Relaxed structures: Zn2SSe

A uniaxial stress strained Zn2SSe along [100]. Positive strain is tensile. Indices refer to the conventional cell of the ordered crystal (P-4m2). On the cubic axes of the simpler crystal in which S and Se aren't told apart, [100] is of the type <110>. The atoms and the rest of the lattice relaxed, so that the only stress is the imposed one.

Zn2SSe (P-4m2), -0.5% uniaxial strain along [100], relaxed in PBEsol (VASP):
{"group": "Pmm2", "cell": {"a": 3.867, "b": 3.888, "c": 5.515}, "sites": [["S", "1d", 0.5, 0.5, 0.5005], ["Se", "1a", 0, 0, 0.0005], ["Zn", "1b", 0, 0.5, 0.2631], ["Zn", "1c", 0.5, 0, 0.736]]}

Zn2SSe (P-4m2), -1% uniaxial strain along [100], relaxed in PBEsol (VASP):
{"group": "Pmm2", "cell": {"a": 3.848, "b": 3.888, "c": 5.531}, "sites": [["S", "1d", 0.5, 0.5, 0.5009], ["Se", "1a", 0, 0, 0.0009], ["Zn", "1b", 0, 0.5, 0.2626], ["Zn", "1c", 0.5, 0, 0.7356]]}

Zn2SSe (P-4m2), -1.5% uniaxial strain along [100], relaxed in PBEsol (VASP):
{"group": "Pmm2", "cell": {"a": 3.829, "b": 3.888, "c": 5.548}, "sites": [["S", "1d", 0.5, 0.5, 0.5013], ["Se", "1a", 0, 0, 0.0014], ["Zn", "1b", 0, 0.5, 0.2621], ["Zn", "1c", 0.5, 0, 0.7352]]}

Zn2SSe (P-4m2), -1.5% uniaxial strain along [100], other dimensions held, relaxed in PBEsol (VASP):
{"group": "Pmm2", "cell": {"a": 3.829, "b": 3.887, "c": 5.5}, "sites": [["S", "1d", 0.5, 0.5, 0.5014], ["Se", "1a", 0, 0, 0.0014], ["Zn", "1b", 0, 0.5, 0.2622], ["Zn", "1c", 0.5, 0, 0.735]]}
